Relaxed structures: TiMoCN

In TiMoCN, every Mo atom was replaced by Nb or W. Each began in the structure of TiMoCN, and the atoms and the lattice relaxed within its symmetry.

TiNbCN (P3m1), relaxed in PBE (VASP):
{"group": "P3m1", "cell": {"a": 3.009, "c": 11.093}, "sites": [["C", "1a", 0, 0, 0.3757], ["C", "1c", "2/3", "1/3", 0.6194], ["N", "1a", 0, 0, 0.1277], ["N", "1c", "2/3", "1/3", 0.8772], ["Nb", "1b", "1/3", "2/3", 0.0042], ["Nb", "1b", "1/3", "2/3", 0.7433], ["Ti", "1b", "1/3", "2/3", 0.2567], ["Ti", "1b", "1/3", "2/3", 0.4958]]}

TiNbCN (P3m1), held on the lattice of TiMoCN, relaxed in PBE (VASP):
{"group": "P3m1", "cell": {"a": 2.935, "c": 11.054}, "sites": [["C", "1a", 0, 0, 0.3757], ["C", "1c", "2/3", "1/3", 0.6183], ["N", "1a", 0, 0, 0.1303], ["N", "1c", "2/3", "1/3", 0.8759], ["Nb", "1b", "1/3", "2/3", 0.0043], ["Nb", "1b", "1/3", "2/3", 0.7434], ["Ti", "1b", "1/3", "2/3", 0.2565], ["Ti", "1b", "1/3", "2/3", 0.4957]]}
